Relaxed structures from a DFT study of interstitial Zn in BeO (P63mc)

They can include metastable forms and reference structures, such as a clean host or a free molecule. Learned potentials proposed many of the starting structures, and made any amorphous part.

A periodic cell (Be112O112Zn, charge +2), relaxed in r2SCAN:
225
Lattice="-1.3454 11.6517 -4.3705 -9.4179 6.991 4.3705 9.4179 -2.3303 8.741" pbc="T T T"
O -1.347 8.547 -2.717
O -2.703 10.873 -2.721
O 0.002 10.871 -2.713
O -4.018 13.207 -2.708
Be -1.335 10.095 -2.183
Be -2.654 12.427 -2.171
O -0.003 3.104 -0.525
O -1.348 5.437 -0.529
O -2.687 7.789 -0.534
O -0.006 7.768 -0.528
O -4.047 10.105 -0.541
O -1.352 10.104 -0.538
O 1.346 10.098 -0.517
O -5.364 12.424 -0.477
O -2.691 12.428 -0.528
O -6.729 14.747 -0.527
Be 0.027 1.553 0.006
Be -1.341 3.886 0.002
Be -2.674 6.245 0.006
Be -0.002 6.207 -0.002
Be -4.034 8.544 0.012
Be 1.339 8.536 -0.015
Be -1.348 8.555 -0.002
Be -2.688 10.879 0.01
Be -0.01 10.882 -0.012
Be -8.079 15.54 0.02
Be -5.377 15.537 0.02
Be -5.37 10.863 0.053
Be -6.729 13.211 0.051
Be -4.007 13.215 0.051
O -4.046 3.868 1.646
O -0.009 6.2 1.647
O -1.358 8.544 1.65
O 1.334 8.524 1.646
O 4.042 8.523 1.646
O -0.021 10.879 1.64
O 0.006 1.551 1.656
O -1.352 3.88 1.651
O 1.342 3.883 1.659
O -5.383 6.209 1.653
O -2.693 6.213 1.657
O 2.688 6.213 1.664
O -6.727 8.536 1.671
O -4.043 8.543 1.655
O -8.073 10.872 1.672
O -5.388 10.87 1.671
O -2.705 10.872 1.653
O 2.689 10.884 1.713
O -9.424 13.209 1.672
O -6.73 13.203 1.669
O -4.036 13.206 1.674
O -1.353 13.203 1.655
O -8.073 15.533 1.662
O -5.386 15.532 1.662
Be -0.039 7.738 2.146
Be 2.688 7.758 2.135
Be 1.286 10.073 2.121
Be 4.091 10.073 2.122
Be 1.352 0.775 2.187
Be -2.677 3.125 2.197
Be 0.001 3.106 2.189
Be 2.688 3.105 2.185
Be -4.037 5.449 2.194
Be -1.354 5.43 2.187
Be 1.338 5.429 2.183
Be 4.037 5.429 2.183
Be -5.381 7.763 2.201
Be -2.704 7.765 2.191
Be -6.73 10.09 2.214
Be -4.043 10.092 2.202
Be -1.37 10.096 2.181
Be -8.077 12.428 2.209
Be -5.382 12.426 2.209
Be -2.693 12.424 2.196
Be -0.009 12.435 2.172
Be -9.421 14.762 2.198
Be -6.73 14.759 2.2
Be -4.038 14.759 2.199
Be -8.071 17.089 2.193
O 1.341 0.777 3.833
O 4.035 0.775 3.849
O -2.698 3.097 3.844
O -0.007 3.104 3.838
O 2.686 3.115 3.834
O 5.38 3.112 3.832
O -6.723 5.429 3.839
O -4.044 5.426 3.839
O -1.362 5.416 3.84
O 1.342 5.441 3.842
O 4.033 5.441 3.843
O -0.064 7.706 3.815
O 5.443 7.706 3.816
O -8.061 7.762 3.846
O -5.385 7.759 3.845
O -2.711 7.757 3.841
O 1.162 9.973 3.791
O 4.216 9.972 3.791
O -4.052 10.092 3.845
O -1.392 10.09 3.838
O -8.074 12.426 3.849
O -5.386 12.425 3.849
O -2.69 12.424 3.842
O 0.012 12.423 3.837
O -6.729 14.755 3.845
O -4.034 14.756 3.844
O 2.689 7.797 3.861
O -6.733 10.094 3.851
Be 1.219 8.449 4.209
Be 4.159 8.448 4.209
Zn 2.689 11.019 4.151
Be 4.035 -0.772 4.373
Be 0.003 1.554 4.375
Be 2.678 1.563 4.351
Be 5.392 1.561 4.351
Be -1.351 3.874 4.378
Be 1.337 3.875 4.366
Be 4.034 3.874 4.367
Be -8.062 6.21 4.378
Be -5.383 6.21 4.382
Be -2.704 6.204 4.375
Be -0.029 6.169 4.368
Be 2.687 6.179 4.376
Be 5.405 6.169 4.367
Be -6.723 8.541 4.383
Be -4.051 8.539 4.378
Be -1.392 8.535 4.363
Be 6.77 8.537 4.365
Be -8.075 10.872 4.381
Be -5.391 10.87 4.38
Be -2.722 10.872 4.374
Be -0.081 10.869 4.367
Be -6.729 13.198 4.373
Be -4.037 13.196 4.368
Be -1.354 13.209 4.369
Be -5.379 15.525 4.356
Be 2.689 9.276 5.572
O 2.666 1.576 5.992
O 5.408 1.577 5.991
O -1.352 3.881 6.026
O 1.33 3.886 6.017
O 4.037 3.88 6.023
O 6.734 3.894 6.02
O -5.383 6.209 6.032
O -2.694 6.21 6.026
O -0.001 6.217 6.022
O 2.686 6.178 6.035
O 5.376 6.216 6.022
O -6.724 8.541 6.031
O -4.038 8.54 6.029
O -1.337 8.542 6.018
O 1.401 8.56 6.017
O 3.975 8.558 6.017
O -5.387 10.875 6.028
O -2.699 10.868 6.025
O -0.022 10.878 6.033
O -4.032 13.191 6.018
O -1.344 13.204 6.022
O 1.352 13.19 6.017
O -2.683 15.534 6.02
O 2.688 10.745 6.142
Be 6.734 0.782 6.545
Be 4.036 0.889 6.476
Be -4.002 14.729 6.517
Be -0.01 3.101 6.557
Be 2.674 3.126 6.551
Be 5.398 3.127 6.551
Be 8.07 3.107 6.568
Be -4.042 5.436 6.564
Be -1.359 5.426 6.559
Be 1.318 5.405 6.569
Be 4.052 5.406 6.569
Be 6.74 5.435 6.562
Be -0.059 7.73 6.576
Be 5.436 7.731 6.577
Be -5.383 7.763 6.561
Be -2.703 7.76 6.555
Be -4.048 10.095 6.556
Be -1.384 10.093 6.569
Be -2.689 12.418 6.555
Be -0.016 12.449 6.567
Be 2.689 12.497 6.603
Be -1.338 14.758 6.558
Be 2.689 7.578 6.701
Be 1.192 10.162 6.712
Be 4.185 10.162 6.712
O 4.035 1.117 8.102
O 8.115 -1.562 8.209
O 6.712 0.77 8.207
O -0.004 3.108 8.208
O 2.656 3.177 8.206
O 5.412 3.177 8.206
O -4.04 5.437 8.225
O -1.344 5.439 8.205
O 1.334 5.453 8.213
O 4.033 5.453 8.212
O -2.684 7.768 8.199
O 0.004 7.773 8.2
O 2.688 7.755 8.248
O -1.346 10.093 8.213
O -2.677 12.412 8.208
O 0.005 12.42 8.214
O -1.329 14.75 8.209
O 1.324 10.093 8.265
Be 6.805 -0.783 8.738
Be 2.652 1.655 8.729
Be 5.418 1.655 8.729
Be -1.344 3.884 8.738
Be 1.323 3.907 8.75
Be 4.036 3.906 8.743
Be -2.684 6.217 8.73
Be -2.692 10.868 8.743
Be -1.339 13.202 8.746
Be -0.006 6.213 8.753
Be 2.686 6.185 8.79
Be -1.352 8.545 8.751
Be 1.328 8.532 8.795
Be -0.031 10.886 8.791
O 1.345 3.883 10.399
O -2.674 6.218 10.38
O 0.007 6.216 10.396
O -1.34 8.545 10.396
Be 2.69 3.118 10.936
Be -1.326 5.436 10.922
Be 1.347 5.434 10.944
Be -0.001 7.765 10.943

A periodic cell (Be112O112Zn, charge -2), relaxed in r2SCAN:
225
Lattice="-1.3454 11.6517 -4.3705 -9.4179 6.991 4.3705 9.4179 -2.3303 8.741" pbc="T T T"
O -2.702 10.893 -2.729
O -0.016 10.927 -2.654
O -4.063 13.231 -2.686
O -1.366 8.474 -2.335
Be -2.697 12.445 -2.195
Be 0.019 7.735 -2.099
Be -1.333 10.098 -2.132
O 0 3.146 -0.532
O -1.35 5.456 -0.524
O 0.034 7.742 -0.453
O -4.026 10.078 -0.529
O -1.348 10.125 -0.473
O 1.34 10.094 -0.526
O -5.339 12.374 -0.533
O -2.676 12.424 -0.536
O -6.528 14.651 -0.531
O -2.744 7.74 -0.445
Be -0.03 1.616 0.014
Be -1.357 3.904 -0.004
Be -2.709 6.203 0.034
Be 0.005 6.204 0.028
Be -4.061 8.532 0.035
Be -1.353 8.538 -0.006
Be 1.353 8.546 0.026
Be -5.367 10.842 0.002
Be -2.691 10.874 0.014
Be 0.004 10.884 0.012
Be 2.69 10.868 0
Be -6.663 13.128 0
Be -4.013 13.191 -0.012
Be -9.831 17.915 -0.006
Be -7.741 15.351 0.158
O 3.948 8.556 1.648
O 2.653 10.883 1.64
O -4.038 13.197 1.628
O -1.356 13.21 1.637
O -5.372 15.538 1.647
O 0.002 1.578 1.67
O -4.005 3.889 1.651
O -1.333 3.892 1.653
O 1.351 3.887 1.654
O -5.364 6.205 1.653
O -2.683 6.207 1.672
O -0.003 6.209 1.671
O 2.668 6.213 1.654
O -4.046 8.541 1.677
O -1.356 8.545 1.663
O -6.708 8.557 1.653
O 1.321 8.553 1.669
O -8.069 10.857 1.66
O -5.378 10.864 1.654
O -2.703 10.872 1.659
O -0.01 10.882 1.658
O -9.402 13.191 1.668
O -6.713 13.184 1.661
O -8.024 15.491 1.731
Be 1.351 0.796 2.205
Be -2.675 3.119 2.193
Be 0.007 3.117 2.19
Be 2.697 3.11 2.188
Be -4.042 5.436 2.198
Be -1.344 5.437 2.196
Be 1.341 5.437 2.191
Be 4.021 5.446 2.174
Be -5.393 7.734 2.196
Be -2.695 7.765 2.191
Be -0.014 7.775 2.188
Be 2.662 7.78 2.188
Be -6.724 10.084 2.196
Be -4.043 10.088 2.196
Be -1.351 10.1 2.185
Be 1.334 10.109 2.189
Be 4.042 10.127 2.165
Be -8.067 12.407 2.195
Be -5.373 12.412 2.185
Be -2.699 12.427 2.174
Be -0.007 12.436 2.174
Be -6.686 14.734 2.247
Be -4.037 14.754 2.163
Be -8.085 17.1 2.172
O 4.037 0.775 3.839
O -2.623 3.102 3.84
O 0.019 3.114 3.836
O 2.692 3.114 3.835
O 5.367 3.094 3.828
O -3.957 5.428 3.847
O -1.325 5.444 3.84
O 1.338 5.444 3.836
O 3.988 5.446 3.827
O -2.685 7.776 3.842
O -0.011 7.777 3.838
O 2.66 7.775 3.839
O 5.327 7.792 3.818
O -6.718 10.097 3.846
O -4.043 10.09 3.839
O -1.354 10.105 3.832
O 1.33 10.106 3.836
O 4.003 10.116 3.839
O -8.068 12.423 3.846
O -5.391 12.415 3.829
O -2.716 12.422 3.802
O -0.007 12.437 3.803
O -4.076 14.735 3.766
O 1.354 0.794 3.856
O -6.445 5.219 3.908
O -5.376 7.738 3.851
O -8.046 7.818 3.866
O -6.719 14.746 3.863
Be 6.596 8.713 4.308
Be -4.05 13.214 4.348
Be -1.375 13.226 4.337
Be 0.008 1.557 4.367
Be 2.697 1.559 4.371
Be 5.382 1.554 4.37
Be -3.939 3.875 4.371
Be -1.312 3.892 4.371
Be 1.352 3.891 4.367
Be 4.035 3.892 4.36
Be -5.322 6.179 4.398
Be -2.664 6.224 4.375
Be 0.002 6.228 4.367
Be 2.671 6.227 4.366
Be 5.318 6.224 4.351
Be -6.722 8.526 4.39
Be -4.04 8.535 4.373
Be -1.348 8.56 4.376
Be 1.33 8.557 4.373
Be 4.004 8.564 4.357
Be -8.065 10.874 4.37
Be -5.383 10.87 4.373
Be -2.697 10.878 4.364
Be -0.009 10.895 4.376
Be 2.675 10.879 4.359
Be -6.727 13.199 4.381
Be -5.376 15.54 4.382
O -2.98 15.633 5.812
O 1.482 13.135 5.877
O -1.413 13.163 5.926
O 6.627 -0.695 6.001
O 2.685 1.563 6.007
O 5.363 1.589 6.007
O -1.344 3.896 6.005
O 1.345 3.897 6.003
O 4.035 3.902 6.005
O 6.72 3.884 6.029
O -5.366 6.22 6.048
O -2.687 6.229 6.016
O 0 6.233 6.001
O 2.691 6.222 6.009
O 5.381 6.212 6.026
O -4.038 8.545 6.019
O 1.343 8.542 6.02
O 4.035 8.539 6.018
O -6.714 8.556 6.041
O -1.344 8.558 6.024
O 2.704 10.849 6.017
O -5.385 10.877 6.022
O -2.704 10.864 6.001
O 0.007 10.875 6.004
O -4.086 13.21 5.987
Be 4.042 0.778 6.527
Be 6.709 0.772 6.546
Be -0.006 3.117 6.542
Be 2.695 3.116 6.53
Be -1.345 5.459 6.548
Be 1.34 5.458 6.536
Be 5.386 7.765 6.55
Be -1.332 10.134 6.547
Be -2.726 12.443 6.505
Be 2.746 12.399 6.53
Be 0.067 12.564 6.519
Be -4.075 14.794 6.488
Be 5.371 3.114 6.553
Be 8.073 3.109 6.558
Be -4.025 5.442 6.571
Be 4.029 5.443 6.556
Be -5.377 7.767 6.566
Be -2.687 7.779 6.562
Be -0.003 7.778 6.561
Be 2.69 7.769 6.553
Be -4.035 10.098 6.551
Be 1.342 10.105 6.555
Be 4.041 10.084 6.557
Be 6.694 5.402 6.661
Be -0.892 14.59 6.665
O -1.646 15.575 7.652
Be 0.254 13.866 8.036
O 2.701 3.107 8.148
O -2.854 12.363 8.142
O 4.055 0.768 8.157
O 6.694 0.856 8.209
O -0.015 3.121 8.158
O 5.365 3.121 8.207
O -4.038 5.434 8.204
O 4.021 5.435 8.208
O -1.351 5.476 8.157
O 1.337 5.472 8.155
O 2.704 7.748 8.205
O -2.689 7.793 8.197
O -0.003 7.771 8.212
O 1.401 10.027 8.214
O -1.327 10.133 8.208
O 0.393 12.276 8.168
O 7.948 -1.337 8.303
Be 2.717 1.544 8.666
Be 5.364 1.583 8.734
Be -1.401 3.911 8.694
Be 1.342 3.91 8.66
Be -0.022 6.203 8.749
Be 2.68 6.204 8.742
Be 1.358 8.51 8.748
Be -1.345 8.559 8.741
Be 0.074 10.845 8.746
Be -2.709 10.874 8.735
Be 6.645 -0.675 8.754
Be 4.018 3.881 8.756
Be -2.688 6.222 8.789
Zn -1.493 13.483 8.86
O 1.439 3.987 10.212
O 0.011 6.196 10.401
O -1.346 8.554 10.39
Be 2.586 2.995 10.882
Be 1.364 5.431 10.919
Be -0.018 7.743 10.925
Be -1.091 5.139 11.084

A periodic cell (Be52O52Zn, charge -2), relaxed in r2SCAN with forces of up to 0.14 eV/Å left:
105
Lattice="6.7271 6.991 0 -2.6908 9.3213 0 4.0363 2.3303 8.741" pbc="T T T"
Be 1.292 3.898 0.021
Be 1.282 8.539 0.004
Be -0.032 10.844 0.033
Be 5.3 10.904 0.044
Be 5.316 6.176 0.053
Be -1.389 8.49 0.056
Be 3.936 8.548 0.081
O 1.29 3.918 1.624
O 4.009 3.884 1.63
O -0.024 6.213 1.64
O 2.639 6.237 1.612
O -0.026 10.837 1.635
O 2.643 10.853 1.603
O 4.03 13.212 1.593
O 5.374 6.195 1.656
O -1.383 8.504 1.688
O 1.291 8.544 1.66
O 3.954 8.571 1.699
O 5.308 10.887 1.673
O 6.704 8.555 1.75
Be 2.597 3.072 2.079
Be 4.004 5.489 2.099
Be 5.381 7.807 2.139
Be 2.707 12.406 2.071
Be 1.319 5.436 2.179
Be -0.043 7.762 2.203
Be 2.64 7.775 2.202
Be -1.421 10.101 2.172
Be 1.3 10.101 2.187
Be 3.983 10.111 2.206
Be 6.683 10.067 2.16
Be 5.364 12.425 2.17
Be 4.001 14.746 2.195
O 2.529 3.033 3.627
O 2.781 12.392 3.634
O 4.012 5.548 3.663
O 1.345 5.437 3.826
O -0.025 7.763 3.847
O 2.639 7.781 3.842
O 5.331 7.821 3.797
O 1.308 10.114 3.838
O 3.989 10.119 3.841
O 6.681 10.119 3.835
O 5.415 12.424 3.787
O 3.997 14.746 3.829
Be 4.033 3.89 3.902
O 8.028 7.734 3.853
Be 5.336 6.271 4.314
Be 3.995 8.568 4.349
Be 6.689 8.559 4.328
Be 4.051 13.176 4.319
Be 1.33 3.861 4.355
Be 2.702 6.195 4.354
Be 1.306 8.563 4.379
Be -0.063 10.898 4.365
Be 2.641 10.943 4.355
Be 5.356 10.877 4.352
Be 6.737 13.197 4.367
Be 5.328 15.52 4.392
Zn 3.78 3.717 5.794
O 5.373 6.5 5.898
O 4.278 13.082 5.9
O 2.717 6.237 6.014
O 9.283 8.446 6.039
O 1.305 8.57 6.02
O 3.968 8.604 6.009
O 6.701 8.591 6.011
O 5.345 10.842 6.013
O 2.666 10.921 6.021
O 7.93 10.861 6.034
O 6.801 13.2 6.014
O 5.315 15.481 6.026
Be 7.976 7.688 6.547
Be 2.641 7.804 6.543
Be 5.359 7.895 6.52
Be 5.494 12.391 6.524
Be 3.835 14.646 6.55
Be 6.68 14.755 6.538
Be 3.988 10.112 6.551
Be 6.652 10.099 6.557
Be 1.275 10.16 6.562
Be 8.123 12.391 6.565
Be 4.16 5.745 6.67
Be 3.019 12.407 6.685
O 5.145 4.533 6.801
Be 9.097 9.942 6.845
Be 4.026 3.903 7.986
O 7.999 7.723 8.213
O 2.632 7.799 8.191
O 5.341 7.792 8.183
O 3.996 10.068 8.21
O 6.635 10.104 8.217
O 5.374 12.411 8.186
O 8.035 12.421 8.216
O 6.693 14.749 8.193
O 8.015 17.091 8.205
O 6.708 5.431 8.272
O 3.924 5.61 8.299
O 2.766 12.273 8.308
O 9.17 9.992 8.412
Be 4 8.537 8.731
Be 6.674 8.551 8.721
Be 6.692 13.188 8.712
Be 5.332 15.514 8.722
Be 8.032 15.551 8.705

A periodic cell (Be112O112Zn, charge -4), relaxed in r2SCAN:
225
Lattice="-1.3454 11.6517 -4.3705 -9.4179 6.991 4.3705 9.4179 -2.3303 8.741" pbc="T T T"
O -1.416 8.579 -2.664
O -2.725 10.896 -2.707
O -0.041 10.908 -2.706
O -4.093 13.2 -2.709
Be -1.38 10.123 -2.171
Be -2.756 12.483 -2.17
O -1.354 5.443 -0.56
Zn -6.619 14.643 -0.611
O -0.016 3.103 -0.532
O -2.688 7.744 -0.537
O -0.021 7.761 -0.516
O -3.996 10.004 -0.532
O -1.352 10.109 -0.529
O 1.338 10.123 -0.519
O -5.3 12.149 -0.479
O -2.703 12.434 -0.528
Be -0.039 1.581 0.013
Be -1.355 3.895 0.046
Be -2.685 6.197 -0.009
Be -0.014 6.211 0.014
Be -4.019 8.492 0.001
Be -1.346 8.54 -0.01
Be 1.372 8.514 -0.038
Be -5.35 10.709 0.032
Be -2.71 10.882 -0.011
Be -0.01 10.883 -0.019
Be -4.141 13.221 0.018
Be -8.217 15.714 0.099
Be -6.67 12.826 0.195
O -3.961 4 1.4
Be -6.753 14.681 1.461
O -1.214 3.972 1.603
O -5.372 6.239 1.626
O -2.667 6.237 1.628
O 4.048 8.538 1.64
O -1.346 8.551 1.632
O 1.334 8.551 1.64
O -2.709 10.874 1.639
O -0.02 10.883 1.61
O 2.692 10.875 1.614
O -1.364 13.21 1.628
O -0.027 1.57 1.656
O 1.377 3.876 1.662
O 0.019 6.25 1.659
O 2.695 6.199 1.671
O -6.732 8.507 1.662
O -4.026 8.522 1.654
O -8.089 10.773 1.718
O -5.369 10.784 1.697
O -9.396 13.207 1.676
O -4.056 13.187 1.684
O -8.176 15.605 1.749
O -5.303 15.588 1.697
O -6.721 12.994 1.835
Be -1.364 10.096 2.149
Be 1.326 10.088 2.13
Be 4.059 10.082 2.131
Be -0.021 12.431 2.137
Be 1.31 0.794 2.181
Be -0.035 3.141 2.17
Be 2.691 3.103 2.178
Be -4.036 5.402 2.154
Be -1.336 5.418 2.165
Be 1.347 5.44 2.172
Be 4.032 5.437 2.176
Be -5.377 7.747 2.193
Be -2.676 7.755 2.176
Be 0.008 7.781 2.177
Be 2.687 7.77 2.152
Be -6.732 10.055 2.221
Be -4.028 10.063 2.2
Be -8.093 12.369 2.244
Be -2.707 12.43 2.179
Be -9.44 14.766 2.201
Be -4.04 14.753 2.193
Be -8.091 17.102 2.216
Be -5.367 12.364 2.264
Be -3.419 2.951 2.481
O 1.311 10.083 3.734
O 4.083 10.072 3.729
O -0.022 12.43 3.748
O 1.336 0.791 3.825
O 4.037 0.782 3.817
O 0.041 3.115 3.83
O 2.705 3.11 3.823
O 5.398 3.108 3.819
O 1.354 5.444 3.83
O 4.026 5.439 3.825
O -1.304 5.472 3.841
O -6.839 5.592 3.822
O -3.921 5.603 3.824
O -8.117 7.822 3.841
O -5.385 7.779 3.839
O -2.661 7.815 3.828
O 0.003 7.782 3.832
O 2.684 7.773 3.822
O 5.366 7.765 3.835
O -4.037 10.087 3.846
O -1.38 10.093 3.766
O -2.688 12.42 3.836
O -4.028 14.739 3.847
O -2.562 3.158 3.897
O -6.727 10.086 3.864
O -8.106 12.401 3.89
O -5.354 12.394 3.897
O -6.731 14.742 3.954
Be 2.705 10.806 4.199
Be -0.028 1.567 4.35
Be 2.687 1.557 4.34
Be 5.392 1.558 4.342
Be 1.355 3.89 4.347
Be 4.051 3.889 4.339
Be -5.386 6.153 4.347
Be -0.03 10.864 4.299
Be -6.735 13.225 4.35
Be -5.419 15.498 4.338
Be 4.035 -0.78 4.353
Be -1.285 3.904 4.35
Be -3.857 4.093 4.426
Be 0.016 6.232 4.362
Be 2.687 6.226 4.359
Be 5.359 6.216 4.365
Be -8.141 6.281 4.375
Be -2.624 6.287 4.368
Be -6.736 8.535 4.373
Be -4.035 8.534 4.364
Be -1.333 8.57 4.359
Be 1.345 8.566 4.381
Be 4.025 8.552 4.373
Be 6.685 8.576 4.384
Be -8.089 10.864 4.394
Be -5.382 10.858 4.392
Be -2.691 10.87 4.363
Be -4.03 13.197 4.385
Be -1.332 13.19 4.387
Be -2.7 15.514 4.371
O 2.768 10.647 5.702
O 1.266 13.417 5.742
O -0.152 10.793 5.845
O 2.684 1.56 5.973
O 5.393 1.557 5.978
O -1.316 3.886 6.034
O 1.342 3.884 5.99
O 4.045 3.888 5.968
O 6.744 3.888 5.988
O -5.388 6.211 6.024
O -2.672 6.228 6.031
O 0.003 6.205 6.015
O 2.683 6.189 6.01
O 5.367 6.194 6.013
O -6.736 8.537 6.023
O -4.04 8.534 6.016
O -1.36 8.522 6.009
O 1.333 8.507 6.017
O 4.035 8.476 6.015
O -5.379 10.86 6.034
O -2.726 10.871 6.01
O -4.038 13.202 6.03
O -1.365 13.214 6.02
O -2.707 15.535 6.02
Be 2.535 12.346 6.179
Be 4.038 0.778 6.497
Be 6.75 0.774 6.521
Be -0.001 3.105 6.549
Be 2.694 3.129 6.492
Be 5.395 3.122 6.5
Be 8.099 3.119 6.535
Be -1.341 5.428 6.548
Be 1.339 5.431 6.543
Be 4.029 5.432 6.54
Be -5.388 7.754 6.536
Be -4.035 10.092 6.548
Be -1.354 10.092 6.519
Be -4.042 5.435 6.573
Be 6.711 5.434 6.561
Be -2.683 7.764 6.551
Be 0.01 7.77 6.553
Be 2.675 7.762 6.558
Be 5.364 7.755 6.557
Be 3.978 10.113 6.585
Be 1.383 10.237 6.568
Be -2.674 12.433 6.556
Be 0.15 12.394 6.591
Be -1.352 14.749 6.559
Be -4.045 14.757 6.554
O 1.4 11.676 7.104
O 4.033 0.777 8.105
O 6.748 0.769 8.136
O 5.384 3.14 8.113
O 2.689 3.163 8.095
O 8.047 -1.536 8.21
O 0.001 3.094 8.2
O -4.038 5.446 8.211
O -1.357 5.41 8.199
O 1.328 5.414 8.196
O 4.041 5.411 8.192
O -0.03 7.696 8.206
O 2.695 7.652 8.224
O -2.687 7.774 8.194
O -1.315 10.112 8.173
O -2.738 12.439 8.204
O -1.41 14.816 8.219
O 1.357 9.836 8.364
O -0.168 12.571 8.361
Be 2.661 1.607 8.591
Be 5.423 1.579 8.623
Be 1.34 3.872 8.732
Be 4.043 3.865 8.712
Be -2.689 6.211 8.719
Be -0.026 6.178 8.738
Be 2.689 6.15 8.745
Be -1.316 8.567 8.717
Be -2.644 10.888 8.713
Be 0.163 10.95 8.703
Be 6.696 -0.747 8.763
Be 1.332 8.396 8.8
Be -1.439 13.264 8.796
O -2.681 6.217 10.35
O 1.308 3.919 10.374
O -0.027 6.195 10.39
O -1.334 8.552 10.366
Be 2.696 3.118 10.899
Be -1.362 5.431 10.929
Be 1.322 5.433 10.931
Be -0.02 7.74 10.948

A periodic cell (Be52O52Zn, charge -3, net moment 1 μB), relaxed in r2SCAN with forces of up to 0.12 eV/Å left:
105
Lattice="6.7271 6.991 0 -2.6908 9.3213 0 4.0363 2.3303 8.741" pbc="T T T"
Be -0.089 1.551 0.021
Be 2.757 6.092 0.022
Be 0.006 6.16 0.031
Be 3.964 8.538 0.018
Be -1.247 8.605 0.037
Be 5.398 10.864 0.016
Be 1.373 12.964 0.018
Be 2.831 11.004 0.073
Be -0.202 11.09 0.132
Be 1.417 8.233 0.291
O 1.331 11.426 0.328
Be 1.352 10.131 1.418
O 1.355 3.877 1.655
O 4.055 3.899 1.749
O 2.733 6.144 1.684
O 0.004 6.16 1.687
O 5.393 6.202 1.654
O -1.323 8.533 1.685
O 4.034 8.497 1.682
O 6.672 8.525 1.683
O 5.43 10.842 1.675
O 4.069 13.211 1.652
O -0.194 10.893 1.82
O 2.897 10.864 1.762
O 1.378 8.313 1.862
Be 1.374 5.406 2.193
Be 4.066 5.4 2.216
Be 5.37 7.746 2.197
Be 4.083 10.038 2.235
Be 6.766 10.069 2.183
Be 2.7 12.382 2.211
Be 5.391 12.393 2.174
Be 4.055 14.763 2.154
Be 2.707 3.084 2.262
Be -0.003 7.734 2.254
Be 2.73 7.695 2.282
Be -1.393 10.068 2.265
O 1.383 5.413 3.826
O 5.396 7.765 3.849
O 6.785 10.061 3.81
O 2.69 12.414 3.831
O 5.395 12.404 3.809
O 4.039 14.795 3.775
O 2.703 3.109 3.902
O 4.056 5.43 3.865
O 2.742 7.73 3.903
O 8.061 7.742 3.905
O -0.012 7.768 3.863
O 4.064 10.045 3.851
O 1.369 10.106 3.989
Be 3.997 13.24 4.245
Be 5.413 10.797 4.299
Be 6.78 13.215 4.306
Be 1.367 3.866 4.403
Be 4.062 3.865 4.432
Be 2.715 6.195 4.414
Be 5.381 6.219 4.366
Be 4.06 8.531 4.423
Be 6.748 8.524 4.41
Be 1.379 8.589 4.359
Be 0.05 10.844 4.388
Be 2.691 10.854 4.378
Be 5.386 15.525 4.395
O 5.443 10.743 5.849
O 3.982 13.342 5.777
O 6.814 13.252 5.875
O 4.027 3.896 6.044
O 2.693 6.204 6.04
O 5.348 6.249 5.978
O 4.062 8.537 6.049
O 6.754 8.511 6.047
O 1.416 8.565 6.012
O 8.073 10.867 6.044
O 5.404 15.528 6.024
O 9.432 8.545 6.075
O 2.769 10.897 6.061
Be 5.36 12.474 6.127
Be 4.004 14.784 6.507
Be 6.801 14.769 6.525
Be 2.72 3.11 6.585
Be 4.035 5.412 6.562
Be 8.108 7.734 6.6
Be 2.717 7.765 6.565
Be 5.39 7.765 6.572
Be 1.407 10.129 6.557
Be 4.109 10.14 6.601
Be 6.729 10.086 6.585
Be 8.039 12.426 6.581
Be 3.012 12.398 6.698
Zn 5.253 12.163 8.005
O 6.498 5.568 8.07
O 6.972 14.871 8.094
O 3.996 5.439 8.224
O 2.743 7.738 8.224
O 8.117 7.681 8.232
O 5.374 7.769 8.226
O 6.782 9.917 8.241
O 9.371 10.085 8.232
O 8.157 12.427 8.218
O 8.142 17.14 8.222
O 4.031 9.958 8.259
O 2.551 12.483 8.281
Be 5.311 6.253 8.729
Be 9.431 8.514 8.734
Be 8.169 15.6 8.717
